Relaxed structures from a DFT study of interstitial Ta in Si2ON2 (Cmc21)

They can include metastable forms and reference structures, such as a clean host or a free molecule. Learned potentials proposed many of the starting structures, and made any amorphous part.

A periodic cell (N32O16Si32Ta, charge +1, atomic moments summing to 1.3 μB), relaxed in r2SCAN:
81
Lattice="8.8846 -5.5009 0 -8.8846 -5.5009 0 0 -5.5009 -9.712" pbc="T T T"
O 0.035 -15.322 -9.474
O -4.419 -12.616 -9.453
O 4.466 -12.556 -9.503
O 0.012 -9.822 -9.472
N -2.434 -14.411 -8.991
N 2.538 -14.416 -8.986
N -6.922 -11.664 -8.975
N -1.916 -11.664 -8.976
N 1.943 -11.676 -9.009
N 6.989 -11.675 -9.011
N -2.492 -8.915 -8.987
N 2.48 -8.91 -8.991
Si -1.519 -11.798 -7.31
Si 1.629 -11.818 -7.338
Si -5.977 -9.098 -7.322
Si -2.861 -9.098 -7.324
Si 2.852 -9.016 -7.343
Si 6.078 -9.015 -7.343
Si -1.582 -6.317 -7.339
Si 1.566 -6.298 -7.309
O 4.465 -9.385 -7.177
O -4.419 -9.455 -7.059
O 0.062 -12.104 -7.04
O -0.016 -6.601 -7.039
N 2.608 -13.039 -6.567
N -6.94 -10.291 -6.555
N -1.898 -10.291 -6.555
N -2.561 -7.539 -6.57
N -2.444 -13.05 -6.55
Ta 4.469 -11.508 -6.455
N 2.134 -10.357 -6.516
N 6.793 -10.359 -6.517
N 2.49 -7.549 -6.549
Si -1.501 -10.163 -4.882
Si 1.654 -10.17 -4.853
Si 2.888 -7.396 -4.872
Si 6.042 -7.395 -4.872
Si -1.612 -4.67 -4.854
Si 1.545 -4.665 -4.881
Si -6.044 -7.419 -4.834
Si -2.8 -7.414 -4.837
O 0.079 -9.839 -4.713
O 4.465 -7.05 -4.681
O -0.035 -4.339 -4.716
O -4.422 -7.348 -4.579
N -1.892 -11.671 -4.128
N 1.948 -11.678 -4.082
N -6.465 -8.919 -4.107
N -2.379 -8.916 -4.109
N 2.557 -8.915 -4.116
N 6.373 -8.914 -4.116
N -1.902 -6.177 -4.081
N 1.936 -6.172 -4.127
Si -2.837 -9.069 -2.46
Si 2.881 -3.57 -2.458
Si 2.904 -9.071 -2.439
Si -7.305 -6.322 -2.414
Si -1.534 -6.322 -2.414
Si 1.594 -6.322 -2.446
Si 7.336 -6.32 -2.447
Si -2.857 -3.57 -2.44
O -4.42 -9.396 -2.275
O 0.014 -12.153 -2.158
O 4.465 -9.416 -2.17
O 0.031 -6.655 -2.156
N -1.92 -10.308 -1.7
N 1.961 -10.303 -1.691
N -6.352 -7.557 -1.691
N -2.488 -7.557 -1.691
N 2.536 -7.555 -1.706
N 6.395 -7.555 -1.708
N -1.913 -4.801 -1.692
N 1.966 -4.809 -1.699
Si -2.844 -7.402 -0.025
Si 2.898 -7.405 -0.039
Si -7.283 -4.65 -0.023
Si -1.555 -4.651 -0.023
Si 1.572 -4.659 -0.042
Si 7.359 -4.658 -0.043
Si -2.851 -1.904 -0.04
Si 2.89 -1.901 -0.024

A periodic cell (N32O16Si32Ta, charge +4, net moment 1 μB), relaxed in HSE06:
81
Lattice="8.8846 -5.5009 0 -8.8846 -5.5009 0 0 -5.5009 -9.712" pbc="T T T"
O -0.009 -15.121 -9.587
O -4.475 -12.591 -9.417
O 4.456 -12.589 -9.417
O -0.01 -9.884 -9.442
Ta -0.01 -13.093 -9.348
N -1.821 -11.758 -9.046
N 1.801 -11.759 -9.045
N -6.974 -11.66 -8.96
N 6.955 -11.66 -8.961
N -2.501 -8.932 -8.968
N 2.48 -8.931 -8.969
N -2.286 -14.313 -8.938
N 2.267 -14.313 -8.939
O -0.01 -12.317 -7.405
Si -1.67 -11.816 -7.268
Si 1.651 -11.816 -7.267
Si -6.057 -9.081 -7.257
Si -2.897 -9.056 -7.297
Si 2.877 -9.055 -7.297
Si 6.037 -9.081 -7.257
Si -1.573 -6.33 -7.265
Si 1.553 -6.331 -7.265
O -4.481 -9.412 -7.178
O 4.461 -9.412 -7.179
O -0.01 -6.675 -7.062
N -1.949 -10.317 -6.558
N 1.929 -10.316 -6.559
N -2.526 -13.059 -6.52
N 2.507 -13.06 -6.52
N -6.984 -10.312 -6.518
N 6.964 -10.312 -6.517
N -2.522 -7.562 -6.534
N 2.503 -7.562 -6.533
Si -1.581 -10.171 -4.859
Si 1.561 -10.171 -4.86
Si -5.981 -7.41 -4.831
Si -2.857 -7.413 -4.85
Si 2.838 -7.412 -4.849
Si 5.962 -7.411 -4.831
Si -1.559 -4.656 -4.832
Si 1.539 -4.656 -4.833
O -0.01 -9.844 -4.653
O -4.419 -7.052 -4.589
O 4.4 -7.052 -4.589
O -0.01 -4.27 -4.574
N -1.945 -11.688 -4.123
N 1.925 -11.688 -4.122
N -6.357 -8.94 -4.117
N -2.524 -8.942 -4.121
N 2.503 -8.941 -4.122
N 6.337 -8.94 -4.117
N -1.846 -6.211 -4.081
N 1.827 -6.21 -4.08
Si -2.92 -9.107 -2.47
Si 2.899 -9.107 -2.471
Si -7.329 -6.346 -2.455
Si 7.309 -6.346 -2.456
Si -1.599 -6.337 -2.399
Si 1.58 -6.337 -2.399
Si -2.886 -3.576 -2.446
Si 2.866 -3.575 -2.447
O -0.01 -12.12 -2.155
O -4.467 -9.42 -2.138
O 4.446 -9.421 -2.138
N -1.977 -10.329 -1.697
N 1.957 -10.329 -1.698
N -6.403 -7.574 -1.679
N -2.535 -7.591 -1.691
N 2.516 -7.59 -1.69
N 6.383 -7.574 -1.68
O -0.01 -6.755 -1.742
N -1.929 -4.814 -1.691
N 1.91 -4.814 -1.692
Si -2.961 -7.418 -0.056
Si 2.942 -7.417 -0.056
Si -7.254 -4.705 -0.056
Si 7.234 -4.704 -0.055
Si -1.573 -4.61 -0.042
Si 1.553 -4.61 -0.042
Si -2.852 -1.919 -0.017
Si 2.832 -1.919 -0.016

A periodic cell (N32O16Si32Ta, charge +3, net moment 2 μB), relaxed in HSE06:
81
Lattice="8.8846 -5.5009 0 -8.8846 -5.5009 0 0 -5.5009 -9.712" pbc="T T T"
O -0.01 -15.271 -9.617
O -4.437 -12.633 -9.431
O 4.418 -12.632 -9.431
O -0.01 -9.823 -9.449
Ta -0.01 -13.259 -9.036
N -6.933 -11.68 -8.961
N -1.805 -11.749 -8.997
N 1.785 -11.749 -8.995
N 6.913 -11.68 -8.962
N -2.516 -8.951 -8.975
N 2.495 -8.951 -8.976
N -2.232 -14.321 -8.927
N 2.213 -14.321 -8.928
Si -6.086 -9.069 -7.266
Si -2.924 -9.051 -7.306
Si 2.904 -9.05 -7.307
Si 6.066 -9.07 -7.265
Si -1.58 -6.337 -7.277
Si 1.561 -6.338 -7.276
O -0.01 -12.185 -7.203
Si -1.665 -11.779 -7.235
Si 1.645 -11.779 -7.234
O -4.509 -9.4 -7.189
O 4.489 -9.399 -7.189
O -0.01 -6.685 -7.088
N -2.508 -13.055 -6.514
N 2.488 -13.055 -6.513
N -6.997 -10.311 -6.534
N -1.994 -10.291 -6.532
N 1.975 -10.29 -6.532
N 6.978 -10.311 -6.533
N -2.546 -7.556 -6.545
N 2.527 -7.557 -6.544
Si 1.567 -10.148 -4.85
Si -2.888 -7.406 -4.862
Si 2.868 -7.405 -4.862
Si -1.586 -10.148 -4.85
Si -6.012 -7.41 -4.829
Si 5.992 -7.411 -4.83
Si -1.566 -4.661 -4.848
Si 1.546 -4.662 -4.848
O -0.01 -9.822 -4.669
O -4.45 -7.065 -4.597
O 4.431 -7.065 -4.597
O -0.01 -4.312 -4.576
N -1.929 -11.676 -4.119
N 1.909 -11.676 -4.118
N -6.384 -8.933 -4.114
N -2.529 -8.923 -4.113
N 2.509 -8.923 -4.114
N 6.364 -8.933 -4.113
N -1.922 -6.187 -4.117
N 1.902 -6.187 -4.116
Si -2.92 -9.084 -2.458
Si 2.899 -9.083 -2.459
Si -1.574 -6.337 -2.452
Si 1.554 -6.338 -2.451
Si -7.323 -6.34 -2.449
Si 7.303 -6.34 -2.449
Si -2.871 -3.585 -2.443
Si 2.851 -3.585 -2.443
O -4.472 -9.4 -2.155
O 4.452 -9.399 -2.154
O -0.01 -12.084 -2.14
O -0.01 -6.731 -2.101
N -2.013 -10.336 -1.695
N 1.993 -10.336 -1.696
N -6.408 -7.579 -1.678
N -2.512 -7.577 -1.692
N 2.492 -7.577 -1.69
N 6.388 -7.579 -1.679
N -1.934 -4.83 -1.688
N 1.915 -4.83 -1.689
Si -7.262 -4.734 -0.061
Si 7.243 -4.733 -0.06
Si -2.899 -7.409 -0.049
Si 2.879 -7.408 -0.048
Si -1.56 -4.634 -0.038
Si 1.54 -4.634 -0.038
Si -2.883 -1.941 -0.019
Si 2.864 -1.941 -0.019

A periodic cell (N32O16Si32Ta, charge +2, net moment 3 μB), relaxed in HSE06:
81
Lattice="8.8846 -5.5009 0 -8.8846 -5.5009 0 0 -5.5009 -9.712" pbc="T T T"
O -0.01 -15.36 -9.65
O -0.01 -9.807 -9.465
O -4.425 -12.65 -9.441
O 4.406 -12.649 -9.441
N -6.92 -11.691 -8.965
N -1.832 -11.74 -8.978
N 1.812 -11.74 -8.977
N 6.9 -11.691 -8.966
N -2.524 -8.957 -8.971
N 2.504 -8.957 -8.972
N -2.269 -14.36 -8.93
N 2.25 -14.361 -8.931
Ta -0.01 -13.273 -8.941
Si -6.1 -9.068 -7.272
Si 6.08 -9.068 -7.272
Si -2.94 -9.048 -7.303
Si 2.92 -9.047 -7.304
Si -1.584 -6.34 -7.288
Si 1.563 -6.34 -7.287
Si -1.655 -11.759 -7.232
Si 1.635 -11.76 -7.23
O -4.521 -9.38 -7.158
O 4.501 -9.379 -7.158
O -0.01 -11.979 -7.12
O -0.01 -6.687 -7.099
N -2.48 -13.057 -6.513
N 2.461 -13.058 -6.512
N -6.997 -10.319 -6.535
N -2.043 -10.285 -6.515
N 2.024 -10.285 -6.516
N 6.978 -10.319 -6.534
N -2.548 -7.553 -6.546
N 2.527 -7.553 -6.544
Si -1.592 -10.144 -4.854
Si 1.572 -10.145 -4.855
Si -2.897 -7.406 -4.866
Si 2.877 -7.405 -4.865
Si -1.57 -4.667 -4.852
Si 1.55 -4.668 -4.853
Si -6.028 -7.413 -4.836
Si 6.008 -7.413 -4.837
O -0.009 -9.823 -4.689
O -4.463 -7.079 -4.608
O 4.444 -7.078 -4.609
O -0.01 -4.333 -4.581
N -1.93 -11.672 -4.118
N 1.91 -11.673 -4.116
N -6.398 -8.93 -4.11
N -2.523 -8.916 -4.109
N 2.503 -8.916 -4.111
N 6.377 -8.93 -4.109
N -1.954 -6.179 -4.119
N 1.933 -6.178 -4.118
Si -2.914 -9.079 -2.455
Si 2.893 -9.078 -2.456
Si -1.579 -6.335 -2.458
Si 1.558 -6.336 -2.457
Si -7.321 -6.34 -2.448
Si 7.301 -6.34 -2.449
Si -2.869 -3.587 -2.441
Si 2.849 -3.587 -2.441
O -0.01 -12.106 -2.157
O -4.471 -9.403 -2.171
O 4.45 -9.402 -2.17
O -0.01 -6.683 -2.201
N -2.016 -10.34 -1.7
N 1.996 -10.34 -1.702
N -6.403 -7.58 -1.679
N -2.519 -7.571 -1.697
N 2.499 -7.571 -1.696
N 6.383 -7.58 -1.68
N -1.944 -4.833 -1.682
N 1.924 -4.833 -1.683
Si -7.277 -4.741 -0.064
Si 7.258 -4.74 -0.063
Si -2.873 -7.422 -0.041
Si 2.853 -7.422 -0.04
Si -1.563 -4.648 -0.028
Si 1.543 -4.649 -0.029
Si -2.896 -1.948 -0.018
Si 2.876 -1.947 -0.017

A periodic cell (N32O16Si32Ta, charge +1, net moment 2 μB), relaxed in HSE06:
81
Lattice="8.8846 -5.5009 0 -8.8846 -5.5009 0 0 -5.5009 -9.712" pbc="T T T"
Si -1.6 -10.17 -9.69
Si 1.643 -10.167 -9.692
Si -2.785 -7.421 -9.709
Si 2.829 -7.421 -9.709
O -4.478 -12.599 -9.577
O 4.523 -12.598 -9.575
O 0.023 -15.309 -9.544
O 0.021 -10.092 -9.448
N -2.502 -14.422 -8.982
N 2.546 -14.42 -8.983
N -6.948 -11.662 -8.969
N -2.027 -11.667 -8.962
N 2.069 -11.665 -8.963
N 6.994 -11.663 -8.97
N -2.486 -8.926 -8.936
N 2.532 -8.926 -8.935
Si -1.561 -11.821 -7.314
Si 1.605 -11.82 -7.315
Si -5.991 -9.071 -7.303
Si -2.862 -9.072 -7.27
Si 2.907 -9.072 -7.269
Si 6.036 -9.072 -7.302
Si -1.539 -6.32 -7.294
Si 1.585 -6.32 -7.294
O 0.022 -12.139 -7.136
O -4.428 -9.395 -7.021
O 4.473 -9.397 -7.019
O 0.023 -6.657 -7.03
N -2.472 -13.063 -6.553
N 2.517 -13.061 -6.554
N -6.926 -10.308 -6.56
N 6.972 -10.308 -6.559
N -1.915 -10.31 -6.544
N 1.959 -10.31 -6.544
N -2.475 -7.556 -6.545
N 2.522 -7.555 -6.545
Si -1.553 -10.153 -4.879
Si 1.598 -10.152 -4.879
Si -5.968 -7.409 -4.899
Si -2.841 -7.401 -4.878
Si 2.887 -7.401 -4.878
Si 6.014 -7.41 -4.898
Si -1.545 -4.654 -4.894
Si 1.591 -4.654 -4.894
O 0.023 -4.311 -4.653
O 0.023 -9.873 -4.602
O -4.408 -7.077 -4.624
O 4.454 -7.078 -4.622
N -6.343 -8.922 -4.153
N 6.389 -8.922 -4.151
N -1.97 -11.657 -4.132
N 2.015 -11.657 -4.131
N -2.475 -8.911 -4.116
N 2.52 -8.911 -4.117
N -1.91 -6.161 -4.126
N 1.957 -6.161 -4.127
Si -2.877 -9.048 -2.453
Si 2.923 -9.048 -2.453
Si -7.25 -6.268 -2.486
Si -1.534 -6.345 -2.465
Si 1.58 -6.346 -2.466
Si 7.295 -6.268 -2.486
Si -2.812 -3.566 -2.481
Si 2.858 -3.566 -2.483
O 0.022 -12.136 -2.329
O -4.46 -9.344 -2.189
O 4.505 -9.347 -2.19
O 0.023 -6.7 -2.208
N -1.96 -10.304 -1.692
N 2.005 -10.304 -1.692
N -6.545 -7.614 -1.657
N 6.588 -7.613 -1.657
N -2.493 -7.542 -1.697
N 2.54 -7.542 -1.697
N -1.829 -4.784 -1.71
N 1.877 -4.785 -1.712
Ta 0.027 -3.257 -1.597
Si -2.898 -7.416 -0.025
Si 2.943 -7.414 -0.025
Si -7.285 -4.646 -0.017
Si 7.33 -4.646 -0.016

A periodic cell (N32O16Si32Ta, net moment 1 μB), relaxed in HSE06:
81
Lattice="8.8846 -5.5009 0 -8.8846 -5.5009 0 0 -5.5009 -9.712" pbc="T T T"
O 0.001 -15.334 -9.492
O -4.436 -12.618 -9.497
O 4.45 -12.574 -9.453
O 0.01 -9.836 -9.491
N -2.487 -14.437 -8.97
N 2.51 -14.436 -9.035
N -6.933 -11.673 -8.979
N -1.939 -11.674 -8.978
N 1.938 -11.673 -9.03
N 6.961 -11.673 -9.034
N -2.5 -8.94 -9.037
N 2.498 -8.934 -8.97
Si 1.577 -11.869 -7.361
Si -5.996 -9.091 -7.362
Si -2.879 -9.09 -7.365
Si -1.564 -6.37 -7.364
Si -1.56 -11.806 -7.312
Si 2.838 -9.06 -7.315
Si 6.054 -9.062 -7.316
Si 1.571 -6.303 -7.313
O 0.015 -12.147 -7.063
O -4.438 -9.47 -7.139
O -0.003 -6.644 -7.064
O 4.446 -9.501 -7.025
N 2.627 -13.038 -6.692
N -2.619 -7.535 -6.702
N -2.478 -13.073 -6.558
N -6.936 -10.293 -6.575
N -1.939 -10.293 -6.578
N 2.489 -7.569 -6.557
Ta 4.451 -11.705 -6.51
N 2.09 -10.407 -6.533
N 6.799 -10.411 -6.533
Si 1.575 -10.204 -4.859
Si -1.605 -10.096 -4.894
Si 2.866 -7.411 -4.874
Si 6.03 -7.412 -4.874
Si -1.566 -4.707 -4.86
Si 1.615 -4.597 -4.892
O 0 -9.826 -4.733
Si -5.695 -7.25 -4.651
O 4.448 -7.119 -4.675
O 0.009 -4.33 -4.734
Si -3.187 -7.248 -4.641
N -6.312 -8.878 -4.153
N -2.566 -8.879 -4.155
N 1.912 -11.684 -4.083
N -1.957 -11.64 -4.149
N 2.484 -8.926 -4.134
N 6.413 -8.928 -4.135
N -1.904 -6.185 -4.08
N 1.97 -6.139 -4.147
O -4.443 -7.211 -3.487
Si 2.878 -9.089 -2.464
Si -2.91 -9.043 -2.47
Si 1.61 -6.3 -2.472
Si 7.287 -6.3 -2.473
Si -2.866 -3.588 -2.464
Si 2.92 -3.541 -2.469
Si -7.351 -6.335 -2.43
Si -1.522 -6.338 -2.428
O -0.04 -12.139 -2.187
O 4.448 -9.425 -2.231
O 0.052 -6.64 -2.184
O 4.448 -3.962 -2.086
N -1.948 -10.291 -1.729
N 1.933 -10.315 -1.703
N -6.464 -7.589 -1.656
N -2.412 -7.59 -1.656
N 2.541 -7.556 -1.731
N 6.356 -7.556 -1.733
N -1.922 -4.815 -1.706
N 1.96 -4.791 -1.727
Si 2.878 -7.419 -0.058
Si 1.575 -4.657 -0.067
Si 7.322 -4.657 -0.069
Si -2.863 -1.92 -0.058
Si -2.856 -7.419 -0.026
Si -7.316 -4.669 -0.042
Si -1.557 -4.671 -0.044
Si 2.868 -1.917 -0.027

A periodic cell (N32O16Si32Ta, charge -1), relaxed in HSE06:
81
Lattice="8.8846 -5.5009 0 -8.8846 -5.5009 0 0 -5.5009 -9.712" pbc="T T T"
O -0.054 -15.368 -9.573
O 0.03 -9.879 -9.618
Si -5.639 -12.722 -9.486
O 4.448 -12.689 -9.479
Si -3.24 -12.757 -9.441
N -2.59 -14.421 -8.984
N 2.437 -14.445 -8.999
N 1.988 -11.657 -9.008
N 6.908 -11.693 -9.008
N -2.452 -8.982 -8.997
N 2.571 -8.879 -8.997
N -6.987 -11.693 -8.941
N -1.879 -11.735 -8.924
O -4.45 -12.7 -8.238
Si -1.505 -11.886 -7.286
Si 1.626 -11.816 -7.333
Si -6.018 -9.112 -7.338
Si -2.867 -9.143 -7.334
Si 5.968 -9.082 -7.317
Si 2.922 -9.042 -7.331
Si 1.522 -6.353 -7.3
Si -1.611 -6.346 -7.335
O -4.446 -9.456 -7.121
O 0.073 -12.168 -7.027
O -0.052 -6.667 -7.044
O 4.438 -9.482 -6.904
N 2.562 -13.072 -6.594
N -1.932 -10.369 -6.565
N -6.962 -10.331 -6.569
N 1.958 -10.302 -6.593
N 6.919 -10.343 -6.584
N -2.535 -7.609 -6.593
N -2.377 -13.146 -6.503
N 2.395 -7.606 -6.509
Si -1.576 -10.226 -4.91
Si 1.562 -10.169 -4.936
Si -2.855 -7.459 -4.914
Si 6.028 -7.481 -4.887
Si -6.008 -7.425 -4.913
Si 2.866 -7.449 -4.891
Si -1.558 -4.699 -4.932
Si 1.58 -4.689 -4.909
O -0.011 -9.871 -4.651
O 4.45 -7.172 -4.663
O -4.427 -7.073 -4.589
O 0.008 -4.362 -4.647
N 1.916 -11.683 -4.192
N -6.363 -8.957 -4.199
N -2.533 -9.003 -4.21
N -1.88 -6.223 -4.199
N -1.972 -11.719 -4.127
N 6.389 -8.993 -4.116
N 2.477 -8.95 -4.12
N 1.999 -6.175 -4.129
Si -2.815 -9.091 -2.518
Si 2.84 -9.12 -2.459
Si -7.387 -6.352 -2.519
Si -1.478 -6.39 -2.527
Si 7.252 -6.369 -2.457
Si 1.658 -6.319 -2.46
Si -2.876 -3.656 -2.459
Si 2.835 -3.542 -2.511
O -4.433 -9.13 -2.261
O -0.06 -12.174 -2.24
O 0.088 -6.618 -2.235
O -4.465 -4.093 -2.211
N -2.389 -7.616 -1.871
N -6.422 -7.545 -1.856
N -2.038 -10.376 -1.709
N 1.926 -10.365 -1.717
N 2.556 -7.592 -1.714
N 6.344 -7.641 -1.711
Ta -4.378 -6.682 -1.721
N -2.017 -4.942 -1.704
N 2.045 -4.823 -1.711
Si 2.867 -7.444 -0.022
Si -1.551 -4.769 -0.022
Si -7.356 -4.727 -0.023
Si 1.646 -4.603 -0.035
Si 7.228 -4.632 -0.029
Si -2.862 -1.975 -0.021

A periodic cell (N32O16Si32Ta, charge -2, net moment 1 μB), relaxed in HSE06:
81
Lattice="8.8846 -5.5009 0 -8.8846 -5.5009 0 0 -5.5009 -9.712" pbc="T T T"
Si 3.185 -13.005 -9.655
O 4.566 -12.007 -9.706
Si -7.338 -10.156 -9.676
Si 1.644 -10.243 -9.661
Si 2.852 -7.429 -9.675
O -0.037 -15.367 -9.616
O -4.441 -12.701 -9.48
O 0.05 -9.921 -9.436
Si -4.509 -9.498 -9.224
N -2.512 -8.864 -9.104
N -2.473 -14.419 -8.973
N -1.932 -11.666 -8.989
N 7.024 -11.674 -8.983
N -6.976 -11.699 -8.931
N 2.107 -11.715 -8.927
N 2.49 -8.936 -8.916
N 2.182 -14.373 -8.786
Si -1.478 -11.859 -7.33
Si 1.649 -11.874 -7.3
Si 2.891 -9.092 -7.26
Si 6.051 -9.062 -7.301
Si 1.538 -6.353 -7.256
Si -1.549 -6.297 -7.31
Si -6.013 -9.121 -7.185
O 0.076 -12.254 -7.141
Ta -3.234 -9.186 -7.06
O 4.479 -9.393 -7.026
O -0.019 -6.757 -7.016
N -2.461 -13.053 -6.564
N 7.038 -10.259 -6.56
N 2.525 -13.065 -6.46
N -1.752 -10.408 -6.502
N 1.974 -10.342 -6.506
N 2.51 -7.578 -6.506
N -2.566 -7.382 -6.506
N 1.813 -4.853 -6.502
O -4.794 -9.508 -6.046
Si 6.072 -7.412 -4.889
Si -1.517 -4.668 -4.875
Si -1.475 -10.184 -4.846
Si 1.636 -10.187 -4.829
Si -5.983 -7.452 -4.806
Si -2.858 -7.369 -4.835
Si 2.913 -7.434 -4.838
Si 1.596 -4.704 -4.813
O 4.497 -7.13 -4.644
O 0.073 -9.853 -4.538
O -4.422 -7.109 -4.473
O 0.031 -4.412 -4.528
N -1.907 -11.675 -4.114
N 1.999 -11.68 -4.057
N -2.424 -8.912 -4.137
N 2.519 -8.927 -4.082
N 6.496 -8.899 -4.145
N -1.916 -6.152 -4.087
N -6.471 -8.912 -4.027
N 2.033 -6.191 -4.049
O 4.528 -9.485 -2.46
Si -2.863 -9.054 -2.47
Si -2.796 -3.576 -2.482
Si 2.952 -9.095 -2.406
Si 1.668 -6.376 -2.367
Si -7.284 -6.309 -2.394
Si -1.494 -6.32 -2.43
Si 7.323 -6.315 -2.449
Si 2.851 -3.576 -2.393
O 0.015 -12.095 -2.187
O -4.438 -9.336 -2.245
O 0.07 -6.687 -2.191
N -1.992 -10.319 -1.708
N -2.458 -7.556 -1.692
N 6.411 -7.562 -1.739
N -1.852 -4.801 -1.708
N 2.01 -10.32 -1.635
N -6.419 -7.581 -1.625
N 2.606 -7.605 -1.636
N 1.998 -4.849 -1.627
Si 5.985 -7.312 -0.067
Si -2.858 -7.412 -0.02
Si 7.29 -4.67 -0.041
Si -1.538 -4.636 -0.019

A periodic cell (N32O16Si32Ta, charge -3), relaxed in HSE06:
81
Lattice="8.8846 -5.5009 0 -8.8846 -5.5009 0 0 -5.5009 -9.712" pbc="T T T"
O -0.001 -15.148 -9.55
O -4.503 -12.574 -9.499
O 4.488 -12.566 -9.501
O -0.006 -9.957 -9.506
N -2.562 -14.412 -9.015
N 2.563 -14.423 -9.023
N -7.056 -11.661 -9.043
N -2.014 -11.669 -8.954
N 1.992 -11.683 -8.954
N 7.039 -11.645 -9.032
N -2.443 -8.886 -8.965
N 2.435 -8.9 -8.966
O -0.007 -7.453 -7.511
Si 1.584 -11.852 -7.303
Si -1.609 -11.839 -7.301
Si -5.939 -9.151 -7.339
Si 5.93 -9.136 -7.332
Si -2.769 -8.987 -7.282
Si 2.761 -9.002 -7.283
Si -1.238 -6.312 -7.323
Si 1.237 -6.326 -7.331
O -0.014 -12.246 -7.116
O -4.35 -9.306 -7.077
O 4.342 -9.32 -7.078
N -6.805 -10.398 -6.667
Ta 0.011 -4.026 -6.677
N -2.473 -13.12 -6.553
N 2.431 -13.145 -6.553
N 6.807 -10.374 -6.642
N -1.916 -10.319 -6.548
N 1.906 -10.335 -6.549
N -2.39 -7.505 -6.544
N 2.377 -7.522 -6.545
Si -1.588 -10.153 -4.867
Si 1.576 -10.162 -4.868
Si -6.026 -7.481 -4.872
Si 5.998 -7.464 -4.87
Si -2.827 -7.326 -4.912
Si 2.805 -7.33 -4.912
O -4.445 -7.111 -4.716
O 4.418 -7.096 -4.702
Si -1.236 -4.551 -4.725
Si 1.199 -4.558 -4.7
O -0.005 -9.885 -4.604
N -1.995 -11.663 -4.128
N 1.975 -11.676 -4.13
N -6.401 -8.935 -4.072
N -2.483 -8.88 -4.136
N 2.473 -8.889 -4.139
N 6.379 -8.921 -4.077
N -1.93 -6.126 -4.103
N 1.898 -6.138 -4.101
O -0.021 -4.505 -3.467
Si -2.858 -9.02 -2.465
Si 2.847 -9.028 -2.468
Si -7.31 -6.315 -2.46
Si -1.532 -6.262 -2.455
Si 1.517 -6.277 -2.45
Si 7.295 -6.305 -2.459
Si -2.886 -3.557 -2.437
Si 2.874 -3.568 -2.434
O -0.008 -12.108 -2.252
O -4.423 -9.351 -2.191
O 4.413 -9.349 -2.192
O -0.01 -6.72 -2.046
N -1.939 -10.279 -1.72
N 1.932 -10.289 -1.725
N -6.409 -7.556 -1.686
N -2.507 -7.518 -1.702
N 2.49 -7.529 -1.701
N 6.393 -7.544 -1.685
N -2.041 -4.82 -1.632
N 2.027 -4.832 -1.632
Si -2.929 -7.397 -0.043
Si 2.917 -7.404 -0.044
Si -1.598 -4.669 -0.004
Si 1.583 -4.679 -0.003
Si -7.32 -4.638 -0.039
Si 7.315 -4.629 -0.034
Si -2.801 -1.867 -0.001
Si 2.789 -1.881 -0.005

A periodic cell (N32O16Si32Ta, charge +5), relaxed in HSE06:
81
Lattice="8.8846 -5.5009 0 -8.8846 -5.5009 0 0 -5.5009 -9.712" pbc="T T T"
O -0.001 -15.045 -9.654
Ta -0.014 -13.031 -9.488
O -0.005 -9.945 -9.464
O -4.477 -12.59 -9.425
O 4.465 -12.582 -9.428
N -1.807 -11.777 -9.049
N 1.79 -11.785 -9.049
N -2.267 -14.319 -8.897
N 2.273 -14.33 -8.899
N -6.989 -11.666 -8.937
N 6.978 -11.66 -8.937
N -2.49 -8.929 -8.946
N 2.478 -8.934 -8.947
O -0.007 -12.394 -7.511
Si -1.664 -11.843 -7.258
Si 1.654 -11.847 -7.258
Si -2.884 -9.069 -7.275
Si 2.877 -9.072 -7.278
O -4.467 -9.432 -7.155
O 4.463 -9.432 -7.167
Si -6.045 -9.107 -7.221
Si 6.04 -9.102 -7.221
Si -1.562 -6.341 -7.236
Si 1.553 -6.345 -7.237
O -0.005 -6.695 -7.023
N -1.918 -10.337 -6.557
N 1.914 -10.342 -6.557
N -2.523 -13.071 -6.502
N 2.512 -13.076 -6.502
N -6.979 -10.329 -6.489
N 6.973 -10.325 -6.488
N -2.519 -7.574 -6.516
N 2.509 -7.579 -6.516
Si -1.568 -10.184 -4.849
Si 1.561 -10.188 -4.849
Si -5.973 -7.418 -4.813
Si -2.856 -7.426 -4.837
Si 2.847 -7.429 -4.837
Si 5.962 -7.414 -4.812
Si -1.555 -4.658 -4.807
Si 1.547 -4.662 -4.809
O -0.003 -9.851 -4.632
O -4.412 -7.06 -4.563
O 4.402 -7.059 -4.562
O -0.003 -4.293 -4.529
N -1.937 -11.696 -4.109
N 1.926 -11.702 -4.109
N -6.338 -8.951 -4.1
N -2.508 -8.951 -4.105
N 2.501 -8.955 -4.107
N 6.33 -8.946 -4.098
N -1.856 -6.218 -4.057
N 1.844 -6.222 -4.058
Si -2.875 -9.13 -2.454
Si 2.866 -9.132 -2.456
Si -7.331 -6.368 -2.445
Si 7.32 -6.364 -2.445
Si -1.619 -6.31 -2.391
Si 1.608 -6.315 -2.391
Si -2.908 -3.56 -2.432
Si 2.899 -3.564 -2.433
O -0.006 -12.142 -2.14
O -4.427 -9.352 -2.098
O 4.418 -9.35 -2.099
N -1.969 -10.356 -1.676
N 1.963 -10.36 -1.678
N -6.407 -7.584 -1.66
N 6.395 -7.579 -1.659
O -0.007 -6.676 -1.716
N -1.977 -4.815 -1.671
N 1.969 -4.821 -1.671
N -2.388 -7.644 -1.609
N 2.375 -7.649 -1.608
Si -2.968 -7.442 -0.02
Si 2.957 -7.447 -0.019
Si -7.246 -4.712 -0.039
Si 7.243 -4.707 -0.038
Si -1.582 -4.6 -0.034
Si 1.571 -4.607 -0.035
Si -2.833 -1.915 0
Si 2.821 -1.921 0
